Relaxed structures: CaCu2In

Films of CaCu2In with (001) faces were cut to different thicknesses. Each has the bulk's composition, and bare surfaces. Indices refer to the conventional cell of the ordered crystal (Pmma). The in-plane lattice was held at the bulk's, and all atoms relaxed.

The (001) surface of CaCu2In (Pmma), 7.2 Å film, relaxed in r2SCAN:
8
Lattice="5.151 0 0 0 4.1016 0 0 0 17.9855" pbc="T T F"
In 3.863 2.051 6.578
Ca 1.288 0 6.727
Cu 3.863 0 8.392
Cu 0 2.051 8.993
Cu 2.575 2.051 8.993
Cu 1.288 0 9.594
Ca 3.863 0 11.259
In 1.288 2.051 11.407

The (001) surface of CaCu2In (Pmma), 7.2 Å film, relaxed in PBEsol:
8
Lattice="5.1032 0 0 0 4.0721 0 0 0 17.9855" pbc="T T F"
In 3.827 2.036 6.577
Ca 1.276 0 6.765
Cu 3.827 0 8.392
Cu 0 2.036 8.993
Cu 2.552 2.036 8.993
Cu 1.276 0 9.593
Ca 3.827 0 11.221
In 1.276 2.036 11.409

The (001) surface of CaCu2In (Pmma), 14.3 Å film, relaxed in r2SCAN:
16
Lattice="5.151 0 0 0 4.1016 0 0 0 25.1496" pbc="T T F"
In 3.863 2.051 6.579
Ca 1.288 0 6.677
Cu 3.863 0 8.312
Cu 0.025 2.051 8.958
Cu 2.551 2.051 8.958
Cu 1.288 0 9.627
Ca 3.863 0 11.103
In 1.288 2.051 11.453
In 3.863 2.051 13.696
Ca 1.288 0 14.046
Cu 3.863 0 15.523
Cu 2.6 2.051 16.192
Cu 5.126 2.051 16.192
Cu 1.288 0 16.838
Ca 3.863 0 18.473
In 1.288 2.051 18.57

The (001) surface of CaCu2In (Pmma), 14.3 Å film, relaxed in PBEsol:
16
Lattice="5.1032 0 0 0 4.0721 0 0 0 25.1496" pbc="T T F"
In 3.827 2.036 6.602
Ca 1.276 0 6.743
Cu 3.827 0 8.343
Cu 0.02 2.036 8.991
Cu 2.532 2.036 8.991
Cu 1.276 0 9.652
Ca 3.827 0 11.109
In 1.276 2.036 11.482
In 3.827 2.036 13.668
Ca 1.276 0 14.04
Cu 3.827 0 15.498
Cu 2.572 2.036 16.158
Cu 5.083 2.036 16.158
Cu 1.276 0 16.807
Ca 3.827 0 18.406
In 1.276 2.036 18.548

The (001) surface of CaCu2In (Pmma), 21.5 Å film, relaxed in r2SCAN:
24
Lattice="5.151 0 0 0 4.1016 0 0 0 32.3137" pbc="T T F"
In 3.863 2.051 6.532
Ca 1.288 0 6.643
Cu 3.863 0 8.266
Cu 0.023 2.051 8.914
Cu 2.552 2.051 8.914
Cu 1.288 0 9.586
Ca 3.863 0 11.06
In 1.288 2.051 11.402
In 3.863 2.051 13.653
Ca 1.288 0 13.996
Cu 3.863 0 15.444
Cu 0 2.051 16.157
Cu 2.575 2.051 16.157
Cu 1.288 0 16.869
Ca 3.863 0 18.318
In 1.288 2.051 18.66
In 3.863 2.051 20.911
Ca 1.288 0 21.253
Cu 3.863 0 22.728
Cu 2.599 2.051 23.4
Cu 5.128 2.051 23.4
Cu 1.288 0 24.048
Ca 3.863 0 25.671
In 1.288 2.051 25.782

The (001) surface of CaCu2In (Pmma), 21.5 Å film, relaxed in PBEsol:
24
Lattice="5.1032 0 0 0 4.0721 0 0 0 32.3137" pbc="T T F"
In 3.827 2.036 6.583
Ca 1.276 0 6.74
Cu 3.827 0 8.326
Cu 0.019 2.036 8.975
Cu 2.533 2.036 8.975
Cu 1.276 0 9.64
Ca 3.827 0 11.096
In 1.276 2.036 11.46
In 3.827 2.036 13.654
Ca 1.276 0 14.019
Cu 3.827 0 15.449
Cu 0 2.036 16.157
Cu 2.552 2.036 16.157
Cu 1.276 0 16.865
Ca 3.827 0 18.294
In 1.276 2.036 18.66
In 3.827 2.036 20.854
Ca 1.276 0 21.218
Cu 3.827 0 22.674
Cu 2.571 2.036 23.339
Cu 5.084 2.036 23.339
Cu 1.276 0 23.987
Ca 3.827 0 25.573
In 1.276 2.036 25.731
